Relaxed structures: SiGeN2O

In SiGeN2O, one Ge atom in 6 was replaced by In or Sb. All runs used one cell of 30 atoms, in which the atoms and the lattice relaxed.

In substituting for Ge in SiGeN2O (P21), 1 in 6, spin-polarized, relaxed in PBE (VASP):
30
Lattice="-4.7036 2.8665 -5.1014 4.6791 2.8897 -5.0659 -0.0337 -5.7221 -5.0645" pbc="T T T"
O 0.062 -1.143 -11.831
Ge -1.634 -0.814 -11.363
Si 1.587 -0.86 -11.282
N -1.84 -0.588 -9.591
N 1.718 -0.815 -9.545
O 4.268 -1.386 -9.246
O -0.072 1.469 -8.93
In -3.241 -1.925 -8.782
Si 2.823 -1.945 -8.795
Si -1.617 0.913 -8.813
Ge 1.587 0.856 -8.738
N 2.556 -2.098 -7.085
N -2.094 0.704 -7.126
N 2.069 0.667 -6.963
N -2.619 3.503 -6.979
N 2.598 3.64 -7.041
N -2.627 -2.214 -6.812
O 0.101 -1.162 -6.502
Si -2.993 1.939 -6.274
Ge -1.614 -0.856 -6.192
Si 1.685 -0.865 -6.213
Ge 3.057 2.031 -6.202
N -2.59 1.947 -4.604
N 2.079 -0.759 -4.52
N -1.974 -0.731 -4.381
N 2.609 2.197 -4.427
O -0.082 1.198 -3.917
Si -1.661 0.834 -3.676
Ge 1.648 0.826 -3.661
O 0.106 -1.21 -1.428

Sb substituting for Ge in SiGeN2O (P21), 1 in 6, spin-polarized, relaxed in PBE (VASP):
30
Lattice="-4.7642 2.8464 -5.1357 4.6332 2.8987 -4.9852 -0.1131 -5.6915 -5.0299" pbc="T T T"
O -0.052 -1.087 -11.742
Ge -1.769 -0.814 -11.346
Si 1.484 -0.85 -11.181
N 1.616 -0.778 -9.452
N -1.981 -0.617 -9.537
O 4.144 -1.49 -9.407
O -0.194 1.442 -8.943
Si -1.741 0.927 -8.761
Sb -3.41 -1.851 -8.687
Si 2.702 -1.944 -8.748
Ge 1.483 0.9 -8.66
N -2.16 0.72 -7.071
N 2.55 -2.052 -7.021
N -2.734 3.508 -6.964
N 2.529 3.611 -6.962
N 1.974 0.686 -6.895
N -2.577 -2.255 -6.827
O 0.055 -1.182 -6.464
Ge -1.654 -0.839 -6.163
Si 1.625 -0.846 -6.156
Si -3.092 1.951 -6.232
Ge 2.996 2.023 -6.143
N 1.999 -0.764 -4.454
N -2.695 2.055 -4.542
N -2.05 -0.689 -4.382
N 2.54 2.17 -4.368
O -0.156 1.233 -3.933
Si -1.738 0.868 -3.666
Ge 1.549 0.829 -3.611
O 0.093 -1.242 -1.421
